Relaxed structures: PbSi5C6

In PbSi5C6, every Pb atom was replaced by Ge or Sn. Each began in the structure of PbSi5C6, and the atoms and the lattice relaxed within its symmetry.

GeSi5C6 (P3m1), relaxed in PBE (GPAW):
{"group": "P3m1", "cell": {"a": 3.129, "c": 15.355}, "sites": [["C", "1a", 0, 0, 0.3752], ["C", "1a", 0, 0, 0.8692], ["C", "1b", "1/3", "2/3", 0.0472], ["C", "1b", "1/3", "2/3", 0.7053], ["C", "1c", "2/3", "1/3", 0.2106], ["C", "1c", "2/3", "1/3", 0.5406], ["Ge", "1a", 0, 0, 0.0003], ["Si", "1a", 0, 0, 0.4995], ["Si", "1b", "1/3", "2/3", 0.17], ["Si", "1b", "1/3", "2/3", 0.8293], ["Si", "1c", "2/3", "1/3", 0.3345], ["Si", "1c", "2/3", "1/3", 0.6645]]}

GeSi5C6 (P3m1), held on the lattice of PbSi5C6, relaxed in PBE (GPAW):
{"group": "P3m1", "cell": {"a": 3.201, "c": 15.878}, "sites": [["C", "1a", 0, 0, 0.3753], ["C", "1a", 0, 0, 0.8691], ["C", "1b", "1/3", "2/3", 0.0474], ["C", "1b", "1/3", "2/3", 0.7053], ["C", "1c", "2/3", "1/3", 0.2107], ["C", "1c", "2/3", "1/3", 0.5407], ["Ge", "1a", 0, 0, 0.0007], ["Si", "1a", 0, 0, 0.4994], ["Si", "1b", "1/3", "2/3", 0.1698], ["Si", "1b", "1/3", "2/3", 0.8291], ["Si", "1c", "2/3", "1/3", 0.3344], ["Si", "1c", "2/3", "1/3", 0.6643]]}
